Relaxed structures: PdSn3P4

The Sn and Pd atoms of PdSn3P4 were arranged in different patterns on the sites that they share. All patterns used one cell of 16 atoms with 8 of these sites, and the atoms and the lattice relaxed.

PdSn3P4 (Fmm2), relaxed in r2SCAN (VASP):
{"group": "Fmm2", "cell": {"a": 8.162, "b": 8.166, "c": 11.563}, "sites": [["P", "8c", 0, 0.2346, 0.8841], ["P", "8d", 0.2343, 0, 0.1159], ["Pd", "4a", 0, 0, 0.9999], ["Sn", "4a", 0, 0, 0.5001], ["Sn", "8b", 0.25, 0.25, 0.25]]}

PdSn3P4 (Fmm2), relaxed in PBEsol (GPAW):
{"group": "Fmm2", "cell": {"a": 8.134, "b": 8.144, "c": 11.525}, "sites": [["P", "8c", 0, 0.2335, 0.8847], ["P", "8d", 0.2331, 0, 0.1154], ["Pd", "4a", 0, 0, 0.9998], ["Sn", "4a", 0, 0, 0.5001], ["Sn", "8b", 0.25, 0.25, 0.25]]}

PdSn3P4 (Pc), relaxed in PBEsol (GPAW):
{"group": "Pc", "cell": {"a": 7.048, "b": 8.182, "c": 7.093, "beta": 110.04}, "sites": [["P", "2a", 0.1333, 0.3673, 0.8778], ["P", "2a", 0.1596, 0.1206, 0.3912], ["P", "2a", 0.5959, 0.0952, 0.8521], ["P", "2a", 0.6069, 0.3581, 0.3805], ["Pd", "2a", 0.5094, 0.1271, 0.5086], ["Sn", "2a", 0.5285, 0.3615, 0.9969], ["Sn", "2a", 0.9753, 0.1129, 0.0047], ["Sn", "2a", 0.9911, 0.3683, 0.4882]]}

PdSn3P4 (Pmm2), relaxed in r2SCAN (VASP):
{"group": "Pmm2", "cell": {"a": 4.041, "b": 8.3, "c": 5.837}, "sites": [["P", "1a", 0, 0, 0.2797], ["P", "1b", 0, 0.5, 0.2517], ["P", "2h", 0.5, 0.2253, 0.7255], ["Pd", "1c", 0.5, 0, 0.4877], ["Sn", "1d", 0.5, 0.5, 0.5303], ["Sn", "2g", 0, 0.2323, 0.9997]]}

PdSn3P4 (Pmm2), relaxed in PBEsol (GPAW):
{"group": "Pmm2", "cell": {"a": 4.009, "b": 8.27, "c": 5.828}, "sites": [["P", "1a", 0, 0, 0.2809], ["P", "1b", 0, 0.5, 0.2517], ["P", "2h", 0.5, 0.2235, 0.7246], ["Pd", "1c", 0.5, 0, 0.4853], ["Sn", "1d", 0.5, 0.5, 0.5327], ["Sn", "2g", 0, 0.2333, 0.0001]]}

PdSn3P4 (Amm2), relaxed in r2SCAN (VASP):
{"group": "Amm2", "cell": {"a": 4.075, "b": 8.209, "c": 11.63}, "sites": [["P", "2a", 0, 0, 0.3954], ["P", "2a", 0, 0, 0.8725], ["P", "4e", 0.5, 0.2224, 0.6149], ["Pd", "2b", 0.5, 0, 0.4917], ["Sn", "2b", 0.5, 0, 0.0133], ["Sn", "4d", 0, 0.227, 0.2486]]}

PdSn3P4 (Amm2), relaxed in PBEsol (GPAW):
{"group": "Amm2", "cell": {"a": 4.064, "b": 8.162, "c": 11.573}, "sites": [["P", "2a", 0, 0, 0.3967], ["P", "2a", 0, 0, 0.8727], ["P", "4e", 0.5, 0.2203, 0.6148], ["Pd", "2b", 0.5, 0, 0.4903], ["Sn", "2b", 0.5, 0, 0.014], ["Sn", "4d", 0, 0.227, 0.2483]]}
